Trigonal B3AlIn2N6 from first principles

B3AlIn2N6 was built from GaAlN2 (P3m1; itself made from AlN by substitution) by replacing 66.7% of the Al by In in an ordered pattern, then replacing Ga by B.

Method
PBEsol: plane-wave DFT (VASP), gave the structure
PET-OMat-S: machine-learned potential, relaxed for itself

Computing times, on virtual CPUs of a shared server
Method | k-points | One run
PBEsol (VASP) | 5×5×5 | 80 s on 1 CPU
PET-OMat-S | n/a | under 1 s on 1 CPU
One run is the wall time to compute the 12-atom cell from scratch, at fixed geometry with those k-points, plus any analysis of its bands, orbitals and charges, which differs between methods.

A machine-learned potential finds that this structure, once disturbed, distorts and gains at least 323 meV per atom.

Structure
data_B3AlIn2N6
_symmetry_space_group_name_H-M 'P31m'
_symmetry_Int_Tables_number 157
_cell_length_a 5.158
_cell_length_b 5.158
_cell_length_c 5.01
_cell_angle_alpha 90
_cell_angle_beta 90
_cell_angle_gamma 120
loop_
_atom_site_label
_atom_site_fract_x
_atom_site_fract_y
_atom_site_fract_z
N1 0.3333 0.6667 0.932
N2 0 0 0.8818
N3 0 0.6931 0.3157
In1 0.3333 0.6667 0.5164
Al1 0 0 0.4886
B1 0 0.6681 0.022

Al has 4 N at 1.80 to 1.97 Å; In has 4 N at 2.05 to 2.08 Å; B has 4 N at 1.48 to 1.85 Å.

Stability
At 0 K, PET-OMat-S finds it unstable, with imaginary vibration at the zone centre (down to 150i cm⁻¹).

Properties
Property | PBEsol | PET-OMat-S
Band gap (eV) | 1.96 | n/a
Formation energy (eV/atom) | −0.321 | −0.221
Volume per atom (Å³) | 9.62 | 9.90
Harmonic-mean electron mass (m_e) | 0.308 | n/a
Harmonic-mean hole mass (m_e) | 0.66 | n/a

In PBEsol the gap is direct; the valence edge is mainly N p.